Relaxed structures: MgCd2ZnS4

Biaxial strain was applied to MgCd2ZnS4 in the (0001) plane. Positive strain is tensile. The atoms and the rest of the lattice relaxed, so that the only stress is the imposed one.

MgCd2ZnS4 (P3m1), +0.5% biaxial strain in the (0001) plane, relaxed in PBEsol (VASP):
{"group": "P3m1", "cell": {"a": 4.019, "c": 13.11}, "sites": [["Cd", "1c", "2/3", "1/3", 0.5064], ["Cd", "1c", "2/3", "1/3", 0.997], ["Mg", "1a", 0, 0, 0.2486], ["S", "1a", 0, 0, 0.4347], ["S", "1b", "1/3", "2/3", 0.9262], ["S", "1c", "2/3", "1/3", 0.1891], ["S", "1c", "2/3", "1/3", 0.6989], ["Zn", "1b", "1/3", "2/3", 0.7491]]}

MgCd2ZnS4 (P3m1), +1% biaxial strain in the (0001) plane, relaxed in PBEsol (VASP):
{"group": "P3m1", "cell": {"a": 4.039, "c": 13.057}, "sites": [["Cd", "1c", "2/3", "1/3", 0.5057], ["Cd", "1c", "2/3", "1/3", 0.9965], ["Mg", "1a", 0, 0, 0.2482], ["S", "1a", 0, 0, 0.4351], ["S", "1b", "1/3", "2/3", 0.9268], ["S", "1c", "2/3", "1/3", 0.1896], ["S", "1c", "2/3", "1/3", 0.6992], ["Zn", "1b", "1/3", "2/3", 0.7489]]}

MgCd2ZnS4 (P3m1), +1.5% biaxial strain in the (0001) plane, relaxed in PBEsol (VASP):
{"group": "P3m1", "cell": {"a": 4.059, "c": 13.004}, "sites": [["Cd", "1c", "2/3", "1/3", 0.505], ["Cd", "1c", "2/3", "1/3", 0.996], ["Mg", "1a", 0, 0, 0.2478], ["S", "1a", 0, 0, 0.4356], ["S", "1b", "1/3", "2/3", 0.9274], ["S", "1c", "2/3", "1/3", 0.1901], ["S", "1c", "2/3", "1/3", 0.6995], ["Zn", "1b", "1/3", "2/3", 0.7487]]}

MgCd2ZnS4 (P3m1), +1.5% biaxial strain in the (0001) plane, other dimensions held, relaxed in PBEsol (VASP):
{"group": "P3m1", "cell": {"a": 4.059, "c": 13.163}, "sites": [["Cd", "1c", "2/3", "1/3", 0.5058], ["Cd", "1c", "2/3", "1/3", 0.9964], ["Mg", "1a", 0, 0, 0.2484], ["S", "1a", 0, 0, 0.4352], ["S", "1b", "1/3", "2/3", 0.9268], ["S", "1c", "2/3", "1/3", 0.1891], ["S", "1c", "2/3", "1/3", 0.6989], ["Zn", "1b", "1/3", "2/3", 0.7494]]}
